Relaxed structures: AlNbCo6

In AlNbCo6, every Nb atom was replaced by Ti, Mo or W. Each began in the structure of AlNbCo6, and the atoms and the lattice relaxed within its symmetry.

AlMoCo6 (P4/mmm), spin-polarized, relaxed in LDA (VASP):
{"group": "P4/mmm", "cell": {"a": 3.505, "c": 6.895}, "sites": [["Al", "1b", 0, 0, 0.5], ["Co", "1c", 0.5, 0.5, 0], ["Co", "1d", 0.5, 0.5, 0.5], ["Co", "4i", 0, 0.5, 0.2514], ["Mo", "1a", 0, 0, 0]]}
